Relaxed structures: Sc4BiSe3

In Sc4BiSe3, every Se atom was replaced by S or Te. Each began in the structure of Sc4BiSe3, and the atoms and the lattice relaxed within its symmetry.

Sc4BiSe3 (Pmmm), relaxed in r2SCAN (VASP):
{"group": "Pmmm", "cell": {"a": 3.951, "b": 5.642, "c": 7.96}, "sites": [["Bi", "1a", 0, 0, 0], ["Sc", "1e", 0, 0.5, 0], ["Sc", "1g", 0, 0.5, 0.5], ["Sc", "2s", 0.5, 0, 0.2725], ["Se", "1c", 0, 0, 0.5], ["Se", "2t", 0.5, 0.5, 0.253]]}

Sc4BiS3 (Pmmm), relaxed in PBEsol (VASP):
{"group": "Pmmm", "cell": {"a": 3.739, "b": 5.424, "c": 7.67}, "sites": [["Bi", "1a", 0, 0, 0], ["S", "1c", 0, 0, 0.5], ["S", "2t", 0.5, 0.5, 0.2543], ["Sc", "1e", 0, 0.5, 0], ["Sc", "1g", 0, 0.5, 0.5], ["Sc", "2s", 0.5, 0, 0.2841]]}

Sc4BiTe3 (Pmmm), relaxed in PBEsol (VASP):
{"group": "Pmmm", "cell": {"a": 4.129, "b": 5.845, "c": 8.261}, "sites": [["Bi", "1a", 0, 0, 0], ["Sc", "1e", 0, 0.5, 0], ["Sc", "1g", 0, 0.5, 0.5], ["Sc", "2s", 0.5, 0, 0.2526], ["Te", "1c", 0, 0, 0.5], ["Te", "2t", 0.5, 0.5, 0.2504]]}

Sc4BiTe3 (Pmmm), held on the lattice of Sc4BiSe3, relaxed in r2SCAN (VASP):
{"group": "Pmmm", "cell": {"a": 3.952, "b": 5.642, "c": 7.959}, "sites": [["Bi", "1a", 0, 0, 0], ["Sc", "1e", 0, 0.5, 0], ["Sc", "1g", 0, 0.5, 0.5], ["Sc", "2s", 0.5, 0, 0.253], ["Te", "1c", 0, 0, 0.5], ["Te", "2t", 0.5, 0.5, 0.25]]}

Sc4BiTe3 (Pmmm), held on the lattice of Sc4BiSe3, relaxed in PBEsol (VASP):
{"group": "Pmmm", "cell": {"a": 3.894, "b": 5.572, "c": 7.88}, "sites": [["Bi", "1a", 0, 0, 0], ["Sc", "1e", 0, 0.5, 0], ["Sc", "1g", 0, 0.5, 0.5], ["Sc", "2s", 0.5, 0, 0.2545], ["Te", "1c", 0, 0, 0.5], ["Te", "2t", 0.5, 0.5, 0.2497]]}
